Crystal record: Ni3VAsO8 (C2/m)

The starting structure is Materials Project mp-1216333.

Method
VASP relaxed the atoms and the lattice in PBE+U, with PBE PAW potentials (O, V_pv, Ni_pv, As), a 520 eV cutoff, Gaussian smearing of 0.05 eV, U = 3.25 eV on V d, U = 6.2 eV on Ni d and 4×4×3 k-points along the computed cell's own vectors. r2SCAN was run once at that geometry, with no U, from the same starting spins. The spins are collinear and spin–orbit coupling is left out, so no moment has an orbital part. An atom's moment is the part within a sphere round it, so the atoms' moments needn't add up to the cell's. In a test, such moments on V to Ni lay typically 0.2 to 0.4 μB from measured ordered moments. In a test, a search of spin orders like the one below ended with antiparallel spins for three in four known antiferromagnets, and with parallel ones for seven in eight ferromagnets.

Computing times, on virtual CPUs of a shared server
Method | k-points | Work | Runs | Total CPU time
PBE+U (VASP) | 4×4×3 | 1 cell of 26 atoms, relaxed | 8 | 6.6 h
r2SCAN (VASP) | 4×4×3 | 1 cell of 26 atoms, fixed geometry | 1 | 90 min
A total includes any relaxation, mostly from another method's geometry, and further runs for band edges, spin states, other properties or references, whose cells and meshes can differ.

The PBE+U formation energy is against the pure elements, each relaxed by the same method but with no U on V or Ni. It includes the fitted corrections of Wang et al. (2021) that the Materials Project uses: −0.687 eV for each O, −1.700 eV for each V and −2.541 eV for each Ni. In a test on known compounds, such values lay typically 0.05 eV per atom from measured enthalpies, and over 0.18 in one case of ten. It doesn't show whether the crystal is stable against other compounds.

Structure
The crystal is monoclinic (C2/m). Its 26-atom cell in JSON:
{"lattice_angstrom": [[5.7363, -3.0057, 0.0049], [5.7363, 3.0057, 0.0049], [0.0004, 0.0, 8.3141]], "species": ["O", "O", "O", "O", "O", "O", "O", "O", "O", "O", "O", "O", "O", "O", "O", "O", "V", "V", "Ni", "Ni", "Ni", "Ni", "Ni", "Ni", "As", "As"], "fractional": [[0.4973, 0.4973, 0.2548], [0.5027, 0.5027, 0.7452], [0.9978, 0.9978, 0.7502], [0.0022, 0.0022, 0.2498], [0.2471, 0.2471, 0.2648], [0.7529, 0.7529, 0.7352], [0.249, 0.249, 0.7712], [0.751, 0.751, 0.2288], [0.1164, 0.6414, 0.5014], [0.3586, 0.8836, 0.4986], [0.8522, 0.3835, 0.9969], [0.6165, 0.1478, 0.0031], [0.8836, 0.3586, 0.4986], [0.6414, 0.1164, 0.5014], [0.1478, 0.6165, 0.0031], [0.3835, 0.8522, 0.9969], [0.3779, 0.3779, 0.8822], [0.6221, 0.6221, 0.1178], [0.1168, 0.6179, 0.2535], [0.3821, 0.8832, 0.7465], [0.8832, 0.3821, 0.7465], [0.6179, 0.1168, 0.2535], [0.5, 0.5, 0.5], [0.0, 0.0, 0.0], [0.1242, 0.1242, 0.3834], [0.8758, 0.8758, 0.6166]]}

Spin moments in μB, in the same order of atoms:
PBE+U: 0.06 0.06 0.07 0.07 0.06 0.06 0.03 0.03 0.05 0.05 0.03 0.03 0.05 0.05 0.03 0.03 0.16 0.16 1.79 1.79 1.79 1.79 1.79 1.78 0.03 0.03
r2SCAN: 0.10 0.10 0.11 0.11 0.09 0.09 0.07 0.07 0.08 0.08 0.07 0.07 0.08 0.08 0.07 0.07 0.15 0.15 1.67 1.67 1.67 1.67 1.68 1.67 0.03 0.03

Results
Net spin moment of the 26-atom cell: PBE+U gives 12.00 μB, r2SCAN gives 12.00 μB
Formation energy: PBE+U gives −1.713 eV/atom
Volume: PBE+U gives 11.03 Å³ per atom

In PBE+U the state given has parallel spins, and a gap at the computed k-points. Its spins started with sizes of 3 μB on V and 1 μB on Ni. The crystal was first relaxed from a start with parallel spins, and two other patterns of signs were then tried at that geometry. The first state is the one given. The nearest other had antiparallel spins that cancel, and lay within 1 meV per atom of Ni of it, above or below. So small a difference leaves the true order open. The relaxation kept the symmetry of the atoms and their starting spins. Any distortions of under 0.02 Å were then averaged out.